Relaxed structures: Li4TiCO6

Biaxial strain was applied to Li4TiCO6 in the (001) plane. Positive strain is tensile. Indices refer to the conventional cell of the ordered crystal (C2). The atoms and the rest of the lattice relaxed, so that the only stress is the imposed one.

Li4TiCO6 (C2), unstable to distortion according to a learned potential, relaxed in PBEsol:
{"group": "C2", "cell": {"a": 9.606, "b": 5.39, "c": 5.58, "beta": 124.82}, "sites": [["C", "2b", 0, 0.9191, 0.5], ["Li", "4c", 0.157, 0.4246, 0.4914], ["Li", "4c", 0.1635, 0.5819, 0.9791], ["O", "2a", 0, 0.3993, 0], ["O", "2b", 0, 0.6829, 0.5], ["O", "4c", 0.0983, 0.0439, 0.452], ["O", "4c", 0.1897, 0.9158, 0.0881], ["Ti", "2a", 0, 0.0664, 0]]}

Li4TiCO6 (C2), -1% biaxial strain in the (001) plane, relaxed in r2SCAN:
{"group": "C2", "cell": {"a": 9.488, "b": 5.331, "c": 5.65, "beta": 124.0}, "sites": [["C", "2b", 0, 0.921, 0.5], ["Li", "4c", 0.1582, 0.5826, 0.9667], ["Li", "4c", 0.1615, 0.4221, 0.4993], ["O", "2a", 0, 0.4016, 0], ["O", "2b", 0, 0.6827, 0.5], ["O", "4c", 0.0964, 0.0461, 0.4458], ["O", "4c", 0.1913, 0.9131, 0.0888], ["Ti", "2a", 0, 0.0666, 0]]}

Li4TiCO6 (C2), -1% biaxial strain in the (001) plane, relaxed in PBEsol:
{"group": "C2", "cell": {"a": 9.51, "b": 5.336, "c": 5.625, "beta": 124.27}, "sites": [["C", "2b", 0, 0.9206, 0.5], ["Li", "4c", 0.1601, 0.582, 0.9711], ["Li", "4c", 0.1602, 0.4231, 0.4962], ["O", "2a", 0, 0.4013, 0], ["O", "2b", 0, 0.6819, 0.5], ["O", "4c", 0.097, 0.0461, 0.4468], ["O", "4c", 0.191, 0.9137, 0.0888], ["Ti", "2a", 0, 0.0664, 0]]}

Li4TiCO6 (C2), -2% biaxial strain in the (001) plane, relaxed in r2SCAN:
{"group": "C2", "cell": {"a": 9.391, "b": 5.277, "c": 5.701, "beta": 123.49}, "sites": [["C", "2b", 0, 0.9225, 0.5], ["Li", "4c", 0.155, 0.5829, 0.9589], ["Li", "4c", 0.1647, 0.4209, 0.5048], ["O", "2a", 0, 0.4035, 0], ["O", "2b", 0, 0.6816, 0.5], ["O", "4c", 0.0951, 0.0483, 0.4408], ["O", "4c", 0.1926, 0.9108, 0.0899], ["Ti", "2a", 0, 0.0666, 0]]}

Li4TiCO6 (C2), -2% biaxial strain in the (001) plane, relaxed in PBEsol:
{"group": "C2", "cell": {"a": 9.414, "b": 5.282, "c": 5.678, "beta": 123.77}, "sites": [["C", "2b", 0, 0.9221, 0.5], ["Li", "4c", 0.1569, 0.5822, 0.9633], ["Li", "4c", 0.1633, 0.4219, 0.5012], ["O", "2a", 0, 0.4031, 0], ["O", "2b", 0, 0.6809, 0.5], ["O", "4c", 0.0955, 0.0485, 0.4414], ["O", "4c", 0.1925, 0.9113, 0.0902], ["Ti", "2a", 0, 0.0663, 0]]}

Li4TiCO6 (C2), -3% biaxial strain in the (001) plane, relaxed in r2SCAN:
{"group": "C2", "cell": {"a": 9.295, "b": 5.223, "c": 5.764, "beta": 123.03}, "sites": [["C", "2b", 0, 0.9241, 0.5], ["Li", "4c", 0.1521, 0.5832, 0.9517], ["Li", "4c", 0.1676, 0.4198, 0.5103], ["O", "2a", 0, 0.4052, 0], ["O", "2b", 0, 0.6807, 0.5], ["O", "4c", 0.0931, 0.0508, 0.435], ["O", "4c", 0.1943, 0.9081, 0.0919], ["Ti", "2a", 0, 0.0663, 0]]}

Li4TiCO6 (C2), -3% biaxial strain in the (001) plane, relaxed in PBEsol:
{"group": "C2", "cell": {"a": 9.317, "b": 5.228, "c": 5.741, "beta": 123.3}, "sites": [["C", "2b", 0, 0.9238, 0.5], ["Li", "4c", 0.1538, 0.5824, 0.9556], ["Li", "4c", 0.1662, 0.4208, 0.5065], ["O", "2a", 0, 0.4047, 0], ["O", "2b", 0, 0.68, 0.5], ["O", "4c", 0.0934, 0.051, 0.4354], ["O", "4c", 0.1941, 0.9086, 0.0924], ["Ti", "2a", 0, 0.0659, 0]]}

Li4TiCO6 (C2), -3% biaxial strain in the (001) plane, other dimensions held, relaxed in r2SCAN:
{"group": "C2", "cell": {"a": 9.296, "b": 5.223, "c": 5.551, "beta": 123.74}, "sites": [["C", "2b", 0, 0.9202, 0.5], ["Li", "4c", 0.1557, 0.5829, 0.9596], ["Li", "4c", 0.1627, 0.4241, 0.4945], ["O", "2a", 0, 0.407, 0], ["O", "2b", 0, 0.6774, 0.5], ["O", "4c", 0.1007, 0.0471, 0.4503], ["O", "4c", 0.1933, 0.9103, 0.0886], ["Ti", "2a", 0, 0.0667, 0]]}

Li4TiCO6 (C2), -3% biaxial strain in the (001) plane, other dimensions held, relaxed in PBEsol:
{"group": "C2", "cell": {"a": 9.318, "b": 5.228, "c": 5.526, "beta": 124.01}, "sites": [["C", "2b", 0, 0.9197, 0.5], ["Li", "4c", 0.1579, 0.582, 0.965], ["Li", "4c", 0.1614, 0.4252, 0.4915], ["O", "2a", 0, 0.4067, 0], ["O", "2b", 0, 0.6765, 0.5], ["O", "4c", 0.1015, 0.0471, 0.4518], ["O", "4c", 0.1929, 0.9109, 0.0884], ["Ti", "2a", 0, 0.0666, 0]]}
